Relaxed structures: BaPt2P

In BaPt2P, one P atom in 8 was replaced by C, As or Te. All runs used one cell of 32 atoms, in which the atoms and the lattice relaxed.

C substituting for P in BaPt2P (I41/amd), 1 in 8, relaxed in r2SCAN:
32
Lattice="5.1851 5.1851 0.1201 5.3489 -5.3489 0 -0.084 -5.4329 -14.7494" pbc="T T T"
Pt 5.407 -1.506 -13.306
Pt 5.322 -9.452 -13.093
Pt 5.289 -4.117 -12.899
Pt 5.338 -6.774 -12.786
P 5.211 -2.61 -11.194
P 5.338 -8.283 -11.084
Ba 2.598 -5.378 -11.139
Ba 7.9 -5.446 -11.016
Pt 6.518 -2.663 -9.251
Pt 3.89 -2.547 -9.295
Pt 1.256 -2.772 -9.161
Pt 9.151 -2.981 -9.119
Ba 5.244 -5.424 -7.394
P 7.76 -2.901 -7.302
P 2.653 -2.66 -7.342
Ba 5.176 -0.143 -7.25
Pt 2.733 -4.05 -5.526
Pt 7.873 -1.504 -5.483
Pt 2.415 -1.417 -5.393
Pt 7.647 -4.138 -5.349
Ba 5.198 -2.799 -3.628
P 8.035 -0.238 -3.56
Ba 5.13 2.503 -3.505
P 2.361 -0.11 -3.45
Pt 6.526 -0.237 -1.858
Pt 3.869 -0.188 -1.745
Pt 9.204 -0.222 -1.551
Pt 1.258 -0.307 -1.338
C 5.149 -5.15 -0.007
Ba 2.859 -2.859 -0.007
P 5.264 -0.079 0.053
Ba 2.609 2.575 0.053

C substituting for P in BaPt2P (I41/amd), 1 in 8, relaxed in PBEsol:
32
Lattice="5.1384 5.1384 0.1297 5.3148 -5.3148 0 -0.0908 -5.4056 -14.6659" pbc="T T T"
Pt 5.369 -1.518 -13.248
Pt 5.294 -9.399 -13.022
Pt 5.247 -4.11 -12.813
Pt 5.303 -6.741 -12.694
Ba 2.571 -5.342 -11.077
P 5.163 -2.582 -11.139
P 5.309 -8.259 -11.014
Ba 7.837 -5.417 -10.948
Pt 6.461 -2.646 -9.207
Pt 3.85 -2.503 -9.25
Pt 9.071 -2.999 -9.056
Pt 1.235 -2.762 -9.087
Ba 5.208 -5.4 -7.35
P 7.676 -2.909 -7.257
P 2.642 -2.629 -7.294
Ba 5.132 -0.161 -7.201
Pt 2.731 -4.023 -5.495
Pt 7.809 -1.503 -5.465
Pt 7.55 -4.117 -5.301
Pt 2.378 -1.414 -5.344
Ba 5.149 -2.79 -3.603
P 7.991 -0.262 -3.538
Ba 5.075 2.476 -3.474
P 2.315 -0.115 -3.412
Pt 6.474 -0.256 -1.857
Pt 3.842 -0.2 -1.738
Pt 9.131 -0.247 -1.529
Pt 1.251 -0.322 -1.304
C 5.103 -5.104 -0.007
Ba 2.847 -2.847 -0.007
P 5.231 -0.093 0.057
Ba 2.591 2.547 0.057

As substituting for P in BaPt2P (I41/amd), 1 in 8, relaxed in r2SCAN:
{"group": "I-42m", "cell": {"a": 7.422, "c": 30.604}, "sites": [["As", "2a", 0, 0, 0], ["Ba", "4c", 0, 0.5, 0], ["Ba", "4e", 0, 0, 0.2489], ["Ba", "8i", 0.2464, 0.2464, 0.6255], ["P", "2b", 0, 0, 0.5], ["P", "4d", 0, 0.5, 0.25], ["P", "8i", 0.2444, 0.2444, 0.374], ["Pt", "8i", 0.1243, 0.1243, 0.9327], ["Pt", "8i", 0.1254, 0.1254, 0.438], ["Pt", "16j", 0.1186, 0.3686, 0.312]]}

As substituting for P in BaPt2P (I41/amd), 1 in 8, relaxed in PBEsol:
{"group": "I-42m", "cell": {"a": 7.37, "c": 30.456}, "sites": [["As", "2a", 0, 0, 0], ["Ba", "4c", 0, 0.5, 0], ["Ba", "4e", 0, 0, 0.2487], ["Ba", "8i", 0.2454, 0.2454, 0.6255], ["P", "2b", 0, 0, 0.5], ["P", "4d", 0, 0.5, 0.25], ["P", "8i", 0.2436, 0.2436, 0.374], ["Pt", "8i", 0.124, 0.124, 0.9325], ["Pt", "8i", 0.1256, 0.1256, 0.4382], ["Pt", "16j", 0.1166, 0.3667, 0.312]]}

Te substituting for P in BaPt2P (I41/amd), 1 in 8, relaxed in r2SCAN:
{"group": "I-42m", "cell": {"a": 7.422, "c": 30.992}, "sites": [["Ba", "4c", 0, 0.5, 0], ["Ba", "4e", 0, 0, 0.2479], ["Ba", "8i", 0.2437, 0.2437, 0.6267], ["P", "2b", 0, 0, 0.5], ["P", "4d", 0, 0.5, 0.25], ["P", "8i", 0.2346, 0.2346, 0.3724], ["Pt", "8i", 0.125, 0.125, 0.9261], ["Pt", "8i", 0.1258, 0.1258, 0.4383], ["Pt", "16j", 0.1119, 0.3623, 0.3113], ["Te", "2a", 0, 0, 0]]}

Te substituting for P in BaPt2P (I41/amd), 1 in 8, relaxed in PBEsol:
{"group": "I-42m", "cell": {"a": 7.368, "c": 30.817}, "sites": [["Ba", "4c", 0, 0.5, 0], ["Ba", "4e", 0, 0, 0.2477], ["Ba", "8i", 0.2428, 0.2428, 0.6265], ["P", "2b", 0, 0, 0.5], ["P", "4d", 0, 0.5, 0.25], ["P", "8i", 0.2335, 0.2335, 0.3725], ["Pt", "8i", 0.1248, 0.1248, 0.9261], ["Pt", "8i", 0.1261, 0.1261, 0.4386], ["Pt", "16j", 0.1094, 0.3599, 0.3113], ["Te", "2a", 0, 0, 0]]}
